Trigonal MnPt2Pd9 from first principles

MnPt2Pd9 was built from MnPt2Ni9 (P-3m1; itself made from PtNi3 by substitution) by replacing Ni by Pd.

We optimised the atoms and lattice with plane-wave PBEsol in VASP, keeping the symmetry. We then ran r2SCAN (VASP) on the result. For comparison we relaxed it with the machine-learned potential SevenNet-l3i5.

Computing times, on virtual CPUs of a shared server
Method | k-points | One run
PBEsol (VASP) | 7×7×5 | 3.1 min on 8 CPUs
r2SCAN (VASP) | 7×7×5 | 31 min on 12 CPUs
SevenNet-l3i5 | n/a | under 1 s on 1 CPU
One run is the wall time to compute the 12-atom cell from scratch, at fixed geometry with those k-points, plus any analysis of its bands, orbitals and charges, which differs between methods.

The density of states is a broadened average over interpolated bands, and can be 20% or more from the value at the Fermi level itself. The orbitals' densities at the program's own Fermi level add up to more than the PBEsol density of states. Two such values in three are over 10% too low, and some by half. The formation energy's elemental references include antiferromagnetic fcc Mn. The spins were started parallel, and another order may lie lower.

The crystal is trigonal (P-3m1). Its primitive cell in POSCAR format:
MnPt2Pd9
1.0
5.4779 0 0
-2.739 4.744 0
0 0 6.713
Mn Pd Pt
1 9 2
Direct
0 0 0
0.1663 0.3326 0.332
0 0.5 0
0.5 0.5 0
0.8337 0.6674 0.668
0.6674 0.8337 0.332
0.1663 0.8337 0.332
0.5 0 0
0.3326 0.1663 0.668
0.8337 0.1663 0.668
0.6667 0.3333 0.3278
0.3333 0.6667 0.6722

Property | PBEsol | SevenNet-l3i5 | r2SCAN
Formation energy (eV/atom) | −0.082 | −0.089 | n/a
Spin moment per atom (μB) | 0.46 | n/a | 0.68
Volume per atom (Å³) | 14.54 | 15.28 | n/a
Bulk modulus (GPa) | n/a | 173 | n/a
Density of states within 0.4 eV of E_F (states/eV per atom) | 1.25 | n/a | 1.03

It has no band gap in PBEsol, and the states at the Fermi level are mainly Pd d and Pt d.

At 0 K, SevenNet-l3i5 finds no imaginary vibration at the zone centre.